Hexagonal MoGe2C3 from first principles

This crystal was derived from MoSi2C3 (P63mc; itself made from SiC by substitution) by replacing Si by Ge.

Method
PBEsol: plane-wave DFT (VASP), gave the structure
PET-OMat-S: machine-learned potential, relaxed for itself

Computing times, on virtual CPUs of a shared server
Method | k-points | One run
PBEsol (VASP) | 13×13×2 | 2.9 min on 2 CPUs
r2SCAN (VASP) | 13×13×2 | 6.8 min on 2 CPUs
PET-OMat-S | n/a | under 1 s on 1 CPU
One run is the wall time to compute the 12-atom cell from scratch, at fixed geometry with those k-points, plus any analysis of its bands, orbitals and charges, which differs between methods.

The density of states is a broadened average over interpolated bands, and can be 20% or more from the value at the Fermi level itself. The formation energy's elemental references include diamond-cubic C.

Structure
Hexagonal, P63mc (No. 186), with a = 3.189 Å, c = 16.585 Å
C 2a (0, 0, 0.3713), 2b (2/3, 1/3, 0.2086), 2b (1/3, 2/3, 0.0481)
Ge 2b (2/3, 1/3, 0.3297), 2b (1/3, 2/3, 0.1690)
Mo 2a (0, 0, 0.4964)

Properties
Property | PBEsol | PET-OMat-S
Formation energy (eV/atom) | 0.520 | 0.532
Volume per atom (Å³) | 12.17 | 12.51
Bulk modulus (GPa) | n/a | 174
Density of states within 0.4 eV of E_F (states/eV per atom) | 0.27 | n/a

It has no band gap in PBEsol, and the states at the Fermi level are mainly Mo d.

Stability
At 0 K, PET-OMat-S finds no imaginary vibration in a supercell of 48 atoms. In PBEsol it is unstable against its elements.